Relaxed structures: Ta6Nb

In Ta6Nb, every Ta atom was replaced by V or Zr. Each began in the structure of Ta6Nb, and the atoms and the lattice relaxed within its symmetry.

Ta6Nb (R-3), relaxed in BEEF-vdW (VASP):
{"group": "R-3", "cell": {"a": 12.427, "c": 2.878}, "sites": [["Nb", "3a", 0, 0, 0], ["Ta", "18f", 0.0475, 0.8094, 0.6745]]}

Ta6Nb (R-3), relaxed in r2SCAN+SOC (our DFT code):
{"group": "R-3", "cell": {"a": 12.357, "c": 2.863}, "sites": [["Nb", "3a", 0, 0, 0], ["Ta", "18f", 0.0475, 0.8094, 0.6752]]}

Ta6Nb (R-3), relaxed in HSEsol (our DFT code):
{"group": "R-3", "cell": {"a": 12.289, "c": 2.842}, "sites": [["Nb", "3a", 0, 0, 0], ["Ta", "18f", 0.0474, 0.8097, 0.6766]]}

V6Nb (R-3), relaxed in BEEF-vdW (VASP):
{"group": "R-3", "cell": {"a": 11.369, "c": 2.662}, "sites": [["Nb", "3a", 0, 0, 0], ["V", "18f", 0.049, 0.804, 0.6638]]}

V6Nb (R-3), relaxed in HSEsol (our DFT code) (doubtful: it relaxed to a cell whose proportions differ from the given one's by over 8%):
{"group": "R-3", "cell": {"a": 10.755, "c": 2.817}, "sites": [["Nb", "3a", 0, 0, 0], ["V", "18f", 0.0466, 0.8016, 0.6574]]}

Zr6Nb (R-3), unstable to distortion according to a learned potential, relaxed in PBEsol (our DFT code):
{"group": "R-3", "cell": {"a": 12.993, "c": 3.068}, "sites": [["Nb", "3a", 0, 0, 0], ["Zr", "18f", 0.0431, 0.8145, 0.7223]]}

Zr6Nb (R-3), unstable to distortion according to a learned potential, relaxed in BEEF-vdW (VASP):
{"group": "R-3", "cell": {"a": 13.204, "c": 3.115}, "sites": [["Nb", "3a", 0, 0, 0], ["Zr", "18f", 0.0427, 0.8143, 0.7237]]}

Zr6Nb (R-3), unstable to distortion according to a learned potential, relaxed in r2SCAN+SOC (our DFT code):
{"group": "R-3", "cell": {"a": 13.188, "c": 3.118}, "sites": [["Nb", "3a", 0, 0, 0], ["Zr", "18f", 0.0436, 0.8155, 0.7278]]}

Zr6Nb (R-3), unstable to distortion according to a learned potential, relaxed in HSE06 (our DFT code):
{"group": "R-3", "cell": {"a": 13.19, "c": 3.133}, "sites": [["Nb", "3a", 0, 0, 0], ["Zr", "18f", 0.0456, 0.8184, 0.7371]]}

Zr6Nb (R-3), unstable to distortion according to a learned potential, relaxed in HSEsol (our DFT code):
{"group": "R-3", "cell": {"a": 13.059, "c": 3.1}, "sites": [["Nb", "3a", 0, 0, 0], ["Zr", "18f", 0.045, 0.8175, 0.7352]]}

V6Nb (R-3), held on the lattice of Ta6Nb, relaxed in r2SCAN (our DFT code):
{"group": "R-3", "cell": {"a": 12.358, "c": 2.864}, "sites": [["Nb", "3a", 0, 0, 0], ["V", "18f", 0.045, 0.7949, 0.6571]]}

V6Nb (R-3), held on the lattice of Ta6Nb, relaxed in PBEsol (our DFT code):
{"group": "R-3", "cell": {"a": 12.274, "c": 2.837}, "sites": [["Nb", "3a", 0, 0, 0], ["V", "18f", 0.0458, 0.7966, 0.6609]]}

V6Nb (R-3), held on the lattice of Ta6Nb, relaxed in BEEF-vdW (VASP):
{"group": "R-3", "cell": {"a": 12.427, "c": 2.878}, "sites": [["Nb", "3a", 0, 0, 0], ["V", "18f", 0.0461, 0.797, 0.66]]}

V6Nb (R-3), held on the lattice of Ta6Nb, relaxed in HSEsol (our DFT code) (doubtful: this method may have relaxed the cell to another structure than the given one):
{"group": "R-3", "cell": {"a": 12.289, "c": 2.844}, "sites": [["Nb", "3a", 0, 0, 0], ["V", "18f", 0.0419, 0.788, 0.6479]]}
